V7Ir (I4/mmm)

This crystal was built from V7Co (I4/mmm) by replacing Co by Cu, then replacing Cu by Ir.

Method
We optimised the atoms and lattice with plane-wave r2SCAN in our DFT code, keeping the symmetry. For comparison we relaxed it with the hybrid HSE06 (our DFT code), PBEsol (our DFT code) and the machine-learned potential MACE-MPA-0.

Computing times, on virtual CPUs of a shared AMD EPYC server
Method | k-points | One run
r2SCAN (our DFT code) | 9×9×9 | 48 s on 1 CPU
r2SCAN (GPAW) | 9×9×9 | not given
PBEsol (our DFT code) | 9×9×9 | 34 s on 1 CPU
MVS (VASP) | 9×9×9 | not given
r2SCAN+rVV10 (our DFT code) | 9×9×9 | 30 s on 1 CPU
HSE06 (our DFT code) | 7×7×7 | 34 s on 6 CPUs
MACE-MPA-0 | n/a | under 1 s on 1 CPU
PBEsol+DMFT (w2dynamics) | 10×10×10 | not given
One run is the wall time to compute the 8-atom cell from scratch, at fixed geometry with those k-points, plus any analysis of its bands, orbitals and charges, which differs between methods. DMFT's k-points and times are for primitive cells, which can have fewer atoms, and one run covers its bands and all the iterations of its loop.

HSE06 tends to make a metal's bands too wide and its moments too large, so a GGA is often nearer to measurement. The density of states is a broadened average over interpolated bands, and can be 20% or more from the value at the Fermi level itself.

Structure
The crystal is tetragonal (I4/mmm). Its primitive cell in extended XYZ format, in Å:
8
Lattice="0 -4.2092 0 -4.2092 0 0 2.1046 -2.1046 -5.962" pbc="T T T"
V 0 0 0
V -2.105 -2.105 -3.028
V 0 -4.209 -2.934
V -2.105 -4.209 -4.455
V 0 -2.105 -1.507
V 0 -2.105 -4.455
V -2.105 -4.209 -1.507
Ir -2.105 -2.105 0

Properties
Property | r2SCAN | HSE06 | PBEsol | MACE-MPA-0
Formation energy (eV/atom) | −0.312 | −0.355 | −0.282 | −0.251
Volume per atom (Å³) | 13.20 | 12.98 | 12.94 | 13.48
Bulk modulus (GPa) | n/a | n/a | 229 | 211
Density of states at E_F (states/eV per atom) | 0.88 | 0.66 | 0.86 | n/a
Shear modulus (GPa) | n/a | n/a | 81 | 68
Debye temperature from elasticity (K) | n/a | n/a | 433 | 398
Highest phonon at Γ (cm⁻¹) | n/a | n/a | 318 | 256

It has no band gap in r2SCAN, and the states at the Fermi level are mainly V d. It has none in HSE06 either. Dynamical mean-field theory (PBEsol+DMFT in w2dynamics; U = 4.9 eV and J = 0.64 eV on V d) describes the paramagnet at 600 K. Such results depend on U and J. The paramagnet is a Fermi liquid. It has a mass enhancement of 1.3 and no large unscreened d moment.

Stability
At 0 K, PBEsol finds no imaginary vibration at the zone centre.